Relaxed structures: Sr2TiSnO6

Hydrostatic pressure was applied to Sr2TiSnO6. The atoms and the lattice relaxed at each pressure.

Sr2TiSnO6 (Pmm2), at 2.5 GPa, relaxed in PBEsol:
{"group": "Pmm2", "cell": {"a": 3.963, "b": 7.886, "c": 3.982}, "sites": [["O", "1a", 0, 0, 0.5622], ["O", "1b", 0, 0.5, 0.5698], ["O", "1c", 0.5, 0, 0.0653], ["O", "1d", 0.5, 0.5, 0.0661], ["O", "2g", 0, 0.2411, 0.0611], ["Sn", "1b", 0, 0.5, 0.0713], ["Sr", "2h", 0.5, 0.2406, 0.5848], ["Ti", "1a", 0, 0, 0.0934]]}

Sr2TiSnO6 (Pmm2), at 5 GPa, relaxed in PBEsol:
{"group": "Pmm2", "cell": {"a": 3.946, "b": 7.855, "c": 3.959}, "sites": [["O", "1a", 0, 0, 0.5646], ["O", "1b", 0, 0.5, 0.5702], ["O", "1c", 0.5, 0, 0.0664], ["O", "1d", 0.5, 0.5, 0.0678], ["O", "2g", 0, 0.2412, 0.063], ["Sn", "1b", 0, 0.5, 0.0713], ["Sr", "2h", 0.5, 0.2406, 0.5817], ["Ti", "1a", 0, 0, 0.0901]]}

Sr2TiSnO6 (Pmm2), at 7.5 GPa, relaxed in PBEsol:
{"group": "Pmm2", "cell": {"a": 3.93, "b": 7.825, "c": 3.937}, "sites": [["O", "1a", 0, 0, 0.5667], ["O", "1b", 0, 0.5, 0.5706], ["O", "1c", 0.5, 0, 0.0676], ["O", "1d", 0.5, 0.5, 0.0692], ["O", "2g", 0, 0.2413, 0.065], ["Sn", "1b", 0, 0.5, 0.0714], ["Sr", "2h", 0.5, 0.2407, 0.5791], ["Ti", "1a", 0, 0, 0.0864]]}
